Relaxed structures: Mg8NiB31

A second Ni atom was put on B sites at different distances from the first, in Ni-doped MgB4. All runs used one cell of 40 atoms, in which the atoms and the lattice relaxed.

Mg8NiB31 (Cm), relaxed in r2SCAN:
{"group": "Cm", "cell": {"a": 11.287, "b": 8.724, "c": 9.195, "beta": 126.09}, "sites": [["B", "2a", 0.0871, 0, 0.6477], ["B", "2a", 0.2735, 0, 0.8488], ["B", "2a", 0.3025, 0.5, 0.8682], ["B", "2a", 0.3998, 0, 0.6342], ["B", "2a", 0.4283, 0.5, 0.6521], ["B", "2a", 0.4336, 0, 0.8433], ["B", "2a", 0.455, 0.5, 0.8609], ["B", "4b", 0.1558, 0.2567, 0.3469], ["B", "4b", 0.263, 0.0979, 0.4302], ["B", "4b", 0.2792, 0.405, 0.4373], ["B", "4b", 0.3107, 0.2515, 0.1492], ["B", "4b", 0.32, 0.2507, 0.3461], ["B", "4b", 0.3391, 0.096, 0.0609], ["B", "4b", 0.3509, 0.4042, 0.0706], ["B", "4b", 0.4104, 0.1534, 0.9366], ["B", "4b", 0.4226, 0.3445, 0.9474], ["B", "4b", 0.4498, 0.1505, 0.5482], ["B", "4b", 0.4679, 0.3452, 0.5543], ["B", "4b", 0.4747, 0.2436, 0.1512], ["Mg", "2a", 0.0369, 0, 0.3626], ["Mg", "2a", 0.0402, 0.5, 0.3621], ["Mg", "2a", 0.1774, 0.5, 0.1352], ["Mg", "2a", 0.1847, 0, 0.1432], ["Mg", "4b", 0.0769, 0.2485, 0.8593], ["Mg", "4b", 0.2205, 0.2562, 0.6444], ["Ni", "2a", 0.0984, 0.5, 0.6763]]}

Mg8NiB31 (Cm), relaxed in PBEsol:
{"group": "Cm", "cell": {"a": 11.179, "b": 8.717, "c": 9.181, "beta": 125.65}, "sites": [["B", "2a", 0.088, 0, 0.6499], ["B", "2a", 0.273, 0, 0.8499], ["B", "2a", 0.3029, 0.5, 0.8713], ["B", "2a", 0.3968, 0, 0.632], ["B", "2a", 0.4264, 0.5, 0.6504], ["B", "2a", 0.4324, 0, 0.8411], ["B", "2a", 0.4536, 0.5, 0.8583], ["B", "4b", 0.155, 0.2573, 0.345], ["B", "4b", 0.2618, 0.098, 0.429], ["B", "4b", 0.2795, 0.4049, 0.4377], ["B", "4b", 0.3119, 0.2515, 0.1512], ["B", "4b", 0.3212, 0.2505, 0.3472], ["B", "4b", 0.3384, 0.0961, 0.0605], ["B", "4b", 0.3522, 0.4041, 0.072], ["B", "4b", 0.4102, 0.1532, 0.9363], ["B", "4b", 0.4234, 0.3446, 0.9476], ["B", "4b", 0.449, 0.1499, 0.5477], ["B", "4b", 0.4684, 0.3448, 0.5546], ["B", "4b", 0.4751, 0.243, 0.1499], ["Mg", "2a", 0.0342, 0, 0.3636], ["Mg", "2a", 0.0368, 0.5, 0.362], ["Mg", "2a", 0.1741, 0.5, 0.1344], ["Mg", "2a", 0.1808, 0, 0.1419], ["Mg", "4b", 0.081, 0.2495, 0.8598], ["Mg", "4b", 0.224, 0.2569, 0.6444], ["Ni", "2a", 0.099, 0.5, 0.6796]]}

Mg8NiB31 (Cm), relaxed in r2SCAN+rVV10:
{"group": "Cm", "cell": {"a": 11.264, "b": 8.719, "c": 9.185, "beta": 126.05}, "sites": [["B", "2a", 0.0875, 0, 0.6477], ["B", "2a", 0.2735, 0, 0.8488], ["B", "2a", 0.3025, 0.5, 0.8682], ["B", "2a", 0.3997, 0, 0.6342], ["B", "2a", 0.4283, 0.5, 0.6522], ["B", "2a", 0.4339, 0, 0.8434], ["B", "2a", 0.4553, 0.5, 0.8609], ["B", "4b", 0.1556, 0.2568, 0.347], ["B", "4b", 0.2628, 0.0979, 0.4302], ["B", "4b", 0.2791, 0.405, 0.4375], ["B", "4b", 0.3104, 0.2516, 0.1491], ["B", "4b", 0.3199, 0.2507, 0.346], ["B", "4b", 0.3388, 0.096, 0.0608], ["B", "4b", 0.3506, 0.4042, 0.0705], ["B", "4b", 0.4107, 0.1534, 0.9368], ["B", "4b", 0.4229, 0.3445, 0.9475], ["B", "4b", 0.4499, 0.1504, 0.5479], ["B", "4b", 0.4682, 0.3451, 0.5542], ["B", "4b", 0.4747, 0.2436, 0.1513], ["Mg", "2a", 0.0364, 0, 0.3624], ["Mg", "2a", 0.0398, 0.5, 0.3621], ["Mg", "2a", 0.177, 0.5, 0.1353], ["Mg", "2a", 0.1844, 0, 0.1433], ["Mg", "4b", 0.0772, 0.2488, 0.8592], ["Mg", "4b", 0.2209, 0.2561, 0.6446], ["Ni", "2a", 0.0986, 0.5, 0.6764]]}

Mg4NiB15 (Cm), close pair, relaxed in r2SCAN:
{"group": "Cm", "cell": {"a": 11.25, "b": 8.869, "c": 9.318, "beta": 126.22}, "sites": [["B", "2a", 0.0875, 0, 0.6535], ["B", "2a", 0.2732, 0, 0.8532], ["B", "2a", 0.4035, 0, 0.6402], ["B", "2a", 0.4217, 0.5, 0.6463], ["B", "2a", 0.4336, 0, 0.8465], ["B", "2a", 0.446, 0.5, 0.8512], ["B", "4b", 0.1575, 0.2553, 0.3441], ["B", "4b", 0.2668, 0.0982, 0.4334], ["B", "4b", 0.277, 0.4054, 0.4314], ["B", "4b", 0.3181, 0.2477, 0.1594], ["B", "4b", 0.3244, 0.2501, 0.3515], ["B", "4b", 0.3396, 0.0956, 0.0624], ["B", "4b", 0.3563, 0.4028, 0.0834], ["B", "4b", 0.412, 0.152, 0.9394], ["B", "4b", 0.421, 0.3405, 0.9449], ["B", "4b", 0.4504, 0.1631, 0.5615], ["B", "4b", 0.4651, 0.3486, 0.5599], ["B", "4b", 0.4764, 0.2439, 0.1498], ["Mg", "2a", 0.038, 0, 0.3712], ["Mg", "2a", 0.0436, 0.5, 0.3417], ["Mg", "2a", 0.1794, 0, 0.1424], ["Mg", "2a", 0.1799, 0.5, 0.1317], ["Mg", "4b", 0.085, 0.2476, 0.8637], ["Mg", "4b", 0.2252, 0.25, 0.6409], ["Ni", "2a", 0.0732, 0.5, 0.6188], ["Ni", "2a", 0.2706, 0.5, 0.8519]]}

Mg4NiB15 (Cm), close pair, relaxed in PBEsol:
{"group": "Cm", "cell": {"a": 11.114, "b": 8.864, "c": 9.311, "beta": 125.72}, "sites": [["B", "2a", 0.0882, 0, 0.6569], ["B", "2a", 0.2724, 0, 0.8546], ["B", "2a", 0.4017, 0, 0.6384], ["B", "2a", 0.4187, 0.5, 0.6441], ["B", "2a", 0.4315, 0, 0.8435], ["B", "2a", 0.4429, 0.5, 0.8479], ["B", "4b", 0.157, 0.2555, 0.3422], ["B", "4b", 0.2663, 0.0981, 0.4325], ["B", "4b", 0.277, 0.4054, 0.4311], ["B", "4b", 0.3201, 0.2476, 0.1621], ["B", "4b", 0.3269, 0.25, 0.3536], ["B", "4b", 0.3386, 0.0958, 0.0619], ["B", "4b", 0.3589, 0.4029, 0.0863], ["B", "4b", 0.4114, 0.1518, 0.9386], ["B", "4b", 0.4209, 0.3408, 0.9447], ["B", "4b", 0.4502, 0.1631, 0.5623], ["B", "4b", 0.4659, 0.3487, 0.5608], ["B", "4b", 0.4771, 0.2432, 0.1479], ["Mg", "2a", 0.0357, 0, 0.374], ["Mg", "2a", 0.0395, 0.5, 0.3388], ["Mg", "2a", 0.1733, 0, 0.1405], ["Mg", "2a", 0.1764, 0.5, 0.1298], ["Mg", "4b", 0.0892, 0.2479, 0.8646], ["Mg", "4b", 0.2293, 0.2521, 0.641], ["Ni", "2a", 0.0735, 0.5, 0.617], ["Ni", "2a", 0.2685, 0.5, 0.8555]]}

Mg4NiB15 (Cm), close pair, relaxed in r2SCAN+rVV10:
{"group": "Cm", "cell": {"a": 11.215, "b": 8.864, "c": 9.31, "beta": 126.14}, "sites": [["B", "2a", 0.0878, 0, 0.6537], ["B", "2a", 0.2732, 0, 0.8533], ["B", "2a", 0.4037, 0, 0.6402], ["B", "2a", 0.4215, 0.5, 0.6462], ["B", "2a", 0.4339, 0, 0.8464], ["B", "2a", 0.446, 0.5, 0.8509], ["B", "4b", 0.1573, 0.2552, 0.3442], ["B", "4b", 0.2667, 0.0981, 0.4334], ["B", "4b", 0.2768, 0.4054, 0.4315], ["B", "4b", 0.318, 0.2477, 0.1595], ["B", "4b", 0.3247, 0.2501, 0.3517], ["B", "4b", 0.3392, 0.0956, 0.0622], ["B", "4b", 0.356, 0.4028, 0.0834], ["B", "4b", 0.4123, 0.152, 0.9394], ["B", "4b", 0.4212, 0.3405, 0.9447], ["B", "4b", 0.4509, 0.1631, 0.5616], ["B", "4b", 0.4654, 0.3486, 0.56], ["B", "4b", 0.4765, 0.2439, 0.1497], ["Mg", "2a", 0.0375, 0, 0.3712], ["Mg", "2a", 0.0425, 0.5, 0.3413], ["Mg", "2a", 0.1786, 0, 0.1423], ["Mg", "2a", 0.1793, 0.5, 0.1318], ["Mg", "4b", 0.0855, 0.248, 0.8638], ["Mg", "4b", 0.2254, 0.2498, 0.6409], ["Ni", "2a", 0.0737, 0.5, 0.6187], ["Ni", "2a", 0.2705, 0.5, 0.8522]]}

Mg4NiB15 (Cm), middle pair, relaxed in r2SCAN:
{"group": "Cm", "cell": {"a": 10.284, "b": 8.897, "c": 9.464, "beta": 122.56}, "sites": [["B", "2a", 0.0882, 0, 0.6675], ["B", "2a", 0.2719, 0.5, 0.9149], ["B", "2a", 0.2732, 0, 0.8596], ["B", "2a", 0.3917, 0.5, 0.8186], ["B", "2a", 0.3928, 0, 0.5942], ["B", "2a", 0.3933, 0.5, 0.6313], ["B", "4b", 0.1559, 0.2548, 0.3289], ["B", "4b", 0.268, 0.0978, 0.4116], ["B", "4b", 0.2698, 0.4061, 0.4253], ["B", "4b", 0.3288, 0.2507, 0.1722], ["B", "4b", 0.3373, 0.0966, 0.0681], ["B", "4b", 0.3429, 0.2556, 0.3602], ["B", "4b", 0.371, 0.4048, 0.0997], ["B", "4b", 0.3927, 0.3466, 0.9309], ["B", "4b", 0.4022, 0.1592, 0.9329], ["B", "4b", 0.4651, 0.1632, 0.5596], ["B", "4b", 0.4672, 0.3483, 0.5671], ["B", "4b", 0.4837, 0.242, 0.1373], ["Mg", "2a", 0.0136, 0.5, 0.3653], ["Mg", "2a", 0.027, 0, 0.3815], ["Mg", "2a", 0.1362, 0, 0.1227], ["Mg", "2a", 0.1609, 0.5, 0.1385], ["Mg", "4b", 0.1084, 0.2509, 0.8655], ["Mg", "4b", 0.2428, 0.2411, 0.6352], ["Ni", "2a", 0.1153, 0.5, 0.6858], ["Ni", "2a", 0.4641, 0, 0.8311]]}

Mg4NiB15 (Cm), middle pair, relaxed in PBEsol:
{"group": "Cm", "cell": {"a": 10.166, "b": 8.896, "c": 9.448, "beta": 122.17}, "sites": [["B", "2a", 0.0889, 0, 0.6691], ["B", "2a", 0.2695, 0.5, 0.916], ["B", "2a", 0.2738, 0, 0.8603], ["B", "2a", 0.3898, 0.5, 0.8171], ["B", "2a", 0.3911, 0.5, 0.6299], ["B", "2a", 0.3914, 0, 0.5927], ["B", "4b", 0.1557, 0.2548, 0.3273], ["B", "4b", 0.2681, 0.0976, 0.4109], ["B", "4b", 0.2698, 0.406, 0.4252], ["B", "4b", 0.3306, 0.2502, 0.174], ["B", "4b", 0.3383, 0.0965, 0.0686], ["B", "4b", 0.3456, 0.2559, 0.3626], ["B", "4b", 0.3717, 0.4046, 0.1], ["B", "4b", 0.3919, 0.3467, 0.9302], ["B", "4b", 0.4021, 0.1588, 0.9325], ["B", "4b", 0.4651, 0.1631, 0.5614], ["B", "4b", 0.4673, 0.3485, 0.5678], ["B", "4b", 0.4844, 0.242, 0.1351], ["Mg", "2a", 0.0115, 0.5, 0.3649], ["Mg", "2a", 0.025, 0, 0.3812], ["Mg", "2a", 0.1353, 0, 0.1225], ["Mg", "2a", 0.159, 0.5, 0.1384], ["Mg", "4b", 0.1082, 0.2481, 0.8661], ["Mg", "4b", 0.2418, 0.2404, 0.6345], ["Ni", "2a", 0.117, 0.5, 0.6854], ["Ni", "2a", 0.4662, 0, 0.8301]]}

Mg4NiB15 (Cm), middle pair, relaxed in r2SCAN+rVV10:
{"group": "Cm", "cell": {"a": 10.232, "b": 8.893, "c": 9.456, "beta": 122.43}, "sites": [["B", "2a", 0.0888, 0, 0.6678], ["B", "2a", 0.2699, 0.5, 0.9153], ["B", "2a", 0.2736, 0, 0.8597], ["B", "2a", 0.3915, 0.5, 0.8184], ["B", "2a", 0.3927, 0.5, 0.631], ["B", "2a", 0.3928, 0, 0.5943], ["B", "4b", 0.1559, 0.2547, 0.3285], ["B", "4b", 0.2681, 0.0977, 0.4117], ["B", "4b", 0.2696, 0.4061, 0.4251], ["B", "4b", 0.3291, 0.2504, 0.1726], ["B", "4b", 0.3374, 0.0966, 0.0683], ["B", "4b", 0.344, 0.2555, 0.361], ["B", "4b", 0.3707, 0.4047, 0.0997], ["B", "4b", 0.392, 0.3468, 0.9302], ["B", "4b", 0.4025, 0.1594, 0.9326], ["B", "4b", 0.4658, 0.1632, 0.5603], ["B", "4b", 0.4676, 0.3484, 0.5674], ["B", "4b", 0.484, 0.242, 0.1366], ["Mg", "2a", 0.0124, 0.5, 0.3652], ["Mg", "2a", 0.0261, 0, 0.3812], ["Mg", "2a", 0.1354, 0, 0.1226], ["Mg", "2a", 0.16, 0.5, 0.1384], ["Mg", "4b", 0.1083, 0.2498, 0.8656], ["Mg", "4b", 0.2426, 0.2407, 0.6349], ["Ni", "2a", 0.1163, 0.5, 0.6856], ["Ni", "2a", 0.4654, 0, 0.8312]]}

Mg4NiB15 (P1), far pair, relaxed in r2SCAN:
40
Lattice="-5.7849 4.7631 -0.0289 5.2811 4.1181 -0.0129 0.2395 -4.4012 -7.5501" pbc="T T T"
B 1.967 -1.901 -7.164
B 2.012 -0.235 -7.129
B 1.879 2.49 -7.065
B -3.464 0.091 -6.846
B -2.726 1.72 -6.615
Mg -0.526 3.302 -6.603
B 3.09 1.044 -6.53
Mg -0.215 -1.25 -6.446
B 1.24 1.091 -6.394
B -4.426 1.465 -6.326
Ni -1.671 0.871 -5.352
B 3.981 0.79 -5.014
B 0.335 1.043 -4.902
Mg 2.36 2.714 -4.75
Mg -3.253 3.312 -4.774
B -0.015 5.576 -4.821
B -0.816 2.413 -4.434
B -0.977 4.119 -4.404
B -0.547 -0.388 -4.305
B 4.719 2.088 -4.184
B 0.618 1.922 -3.355
B 0.81 0.223 -3.347
B 0.359 4.688 -3.273
B 0.293 6.385 -3.179
Mg -2.327 0.927 -2.916
B -0.283 -1.039 -2.663
B 1.252 3.339 -2.654
Mg -2.455 5.359 -2.733
Ni -0.84 3.144 -2.54
B -4.251 3.683 -2.518
B 2.178 3.346 -1.193
B 4.019 3.329 -1.23
Mg 0.435 1.008 -1.134
Mg 0.256 5.356 -1.067
B -3.34 3.686 -0.973
B -1.546 3.848 -0.919
B -2.155 2.318 -0.6
B 3.197 4.709 -0.566
B -2.571 6.777 -0.601
B -2.387 5.121 -0.359

Mg4NiB15 (P1), far pair, relaxed in PBEsol:
40
Lattice="-5.7514 4.7618 -0.0317 5.2509 4.1175 -0.0153 0.238 -4.3958 -7.5351" pbc="T T T"
B 1.954 -1.897 -7.153
B 2.001 -0.229 -7.123
B 1.883 2.491 -7.05
B -3.428 0.094 -6.82
B -2.712 1.73 -6.603
Mg -0.525 3.331 -6.601
B 3.081 1.051 -6.529
Mg -0.225 -1.251 -6.434
B 1.239 1.093 -6.378
B -4.402 1.464 -6.311
Ni -1.64 0.846 -5.379
B 3.961 0.787 -5.015
B 0.344 1.036 -4.89
Mg -3.257 3.348 -4.772
B -0.009 5.569 -4.807
Mg 2.343 2.729 -4.739
B -0.807 2.403 -4.445
B -0.971 4.113 -4.401
B -0.532 -0.393 -4.297
B 4.695 2.082 -4.173
B 0.611 1.917 -3.357
B 0.815 0.217 -3.341
B 0.345 4.676 -3.261
B 0.295 6.379 -3.171
Mg -2.356 0.957 -2.933
B -0.275 -1.046 -2.659
Mg -2.45 5.378 -2.727
B 1.238 3.33 -2.645
Ni -0.854 3.126 -2.544
B -4.219 3.68 -2.499
B 2.164 3.341 -1.191
B 3.997 3.328 -1.242
Mg 0.406 1.037 -1.136
Mg 0.242 5.387 -1.055
B -3.314 3.691 -0.961
B -1.524 3.843 -0.917
B -2.142 2.313 -0.611
B 3.176 4.704 -0.577
B -2.55 6.776 -0.601
B -2.351 5.12 -0.342

Mg4NiB15 (P1), far pair, relaxed in r2SCAN+rVV10:
40
Lattice="-5.7653 4.7601 -0.0288 5.2647 4.1173 -0.0141 0.2389 -4.3983 -7.5476" pbc="T T T"
B 1.959 -1.898 -7.161
B 2.004 -0.233 -7.128
B 1.874 2.49 -7.063
B -3.45 0.092 -6.842
B -2.711 1.723 -6.614
Mg -0.523 3.304 -6.602
B 3.083 1.045 -6.529
Mg -0.218 -1.244 -6.443
B 1.234 1.092 -6.393
B -4.41 1.465 -6.322
Ni -1.67 0.865 -5.35
B 3.967 0.789 -5.014
B 0.333 1.041 -4.901
Mg -3.243 3.315 -4.773
B -0.011 5.573 -4.819
Mg 2.35 2.718 -4.75
B -0.816 2.41 -4.436
B -0.972 4.116 -4.405
B -0.549 -0.391 -4.302
B 4.702 2.086 -4.183
B 0.617 1.918 -3.354
B 0.811 0.22 -3.346
B 0.36 4.683 -3.271
B 0.298 6.38 -3.179
Mg -2.324 0.93 -2.916
B -0.281 -1.041 -2.663
B 1.249 3.335 -2.653
Mg -2.449 5.362 -2.733
Ni -0.842 3.139 -2.542
B -4.232 3.679 -2.517
B 2.171 3.344 -1.193
B 4.01 3.328 -1.231
Mg 0.433 1.015 -1.134
Mg 0.252 5.365 -1.067
B -3.327 3.685 -0.972
B -1.533 3.845 -0.919
B -2.143 2.315 -0.601
B 3.19 4.707 -0.568
B -2.557 6.773 -0.602
B -2.372 5.119 -0.358
